Relaxed structures: ScCl3

In a sheet of ScCl3, a fraction x of the Sc atoms was replaced by Fe. Every composition used one cell of 8 atoms with 2 of these sites, and the atoms and the in-plane lattice relaxed.

A sheet of ScFeCl6, spin-polarized, relaxed in PBE (VASP):
8
Lattice="6.333 0 0 -3.1665 5.4845 0 0 0 15.7948" pbc="T T F"
Cl 2.32 0.061 6.493
Cl 5.12 1.979 6.493
Cl 2.059 3.445 6.493
Fe 3.167 1.828 7.897
Sc 0 3.656 7.897
Cl 4.013 0.061 9.302
Cl 1.213 1.979 9.302
Cl 4.274 3.445 9.302

A sheet of ScFeCl6, spin-polarized, relaxed in r2SCAN (VASP):
8
Lattice="6.2582 0 0 -3.1291 5.4197 0 0 0 15.7948" pbc="T T F"
Cl 2.258 0.067 6.506
Cl 5.072 1.922 6.506
Cl 2.058 3.431 6.506
Fe 3.129 1.807 7.897
Sc 0 3.613 7.897
Cl 4 0.067 9.289
Cl 1.187 1.922 9.289
Cl 4.2 3.431 9.289

A sheet of FeCl3, spin-polarized, not the ground state, relaxed in PBE (VASP):
8
Lattice="6.1883 0 0 -3.0941 5.3592 0 0 0 15.7376" pbc="T T F"
Cl 2.274 0 6.487
Cl -1.137 1.969 6.487
Cl 1.957 3.39 6.487
Fe 3.094 1.786 7.869
Fe 0 3.573 7.869
Cl 3.914 0 9.25
Cl 1.137 1.969 9.25
Cl -1.957 3.39 9.25
